Crystal record: YGa3B3 (R3m)

YGa3B3 was derived from GdGa3B3 (R3m; itself made from LaB6 by substitution) by replacing Gd by Y.

How was it computed?
VASP relaxed the cell in PBEsol, with PBE PAW potentials (B, Ga_d, Y_sv), a 520 eV cutoff, Gaussian smearing of 0.1 eV. A copy was also relaxed with the machine-learned potential MACE-MPA-0.

Computing times, on virtual CPUs of a shared server
Method | k-points | One run
PBEsol (VASP) | 7×7×7 | 86 s on 2 CPUs
r2SCAN (VASP) | 7×7×7 | 5 min on 2 CPUs
MACE-MPA-0 | n/a | under 1 s on 1 CPU
One run is the wall time to compute the 7-atom cell from scratch, at fixed geometry with those k-points, plus any analysis of its bands, orbitals and charges, which differs between methods.

A machine-learned potential finds that this structure, once disturbed, distorts and gains at least 113 meV per atom. The density of states is a broadened average over interpolated bands, and can be 20% or more from the value at the Fermi level itself.

What does the calculation predict?
Property | PBEsol | MACE-MPA-0
Formation energy (eV/atom) | 0.193 | 0.183
Volume per atom (Å³) | 16.78 | 17.00
Density of states at E_F (states/eV per atom) | 0.29 | n/a

It has no band gap in PBEsol.

What is known of its stability?
At 0 K, MACE-MPA-0 finds it unstable, with imaginary vibration at the zone centre (down to 68i cm⁻¹). In PBEsol it is unstable against its elements.

Where are the atoms?
The crystal is trigonal, R3m (No. 160, hexagonal axes), with a = 7.612 Å, c = 7.023 Å. Its sites are B 9b (0.1493, 0.0746, 0.629); Ga 9b (0.1052, 0.5526, 0.047); Y 3a (0, 0, 0.972).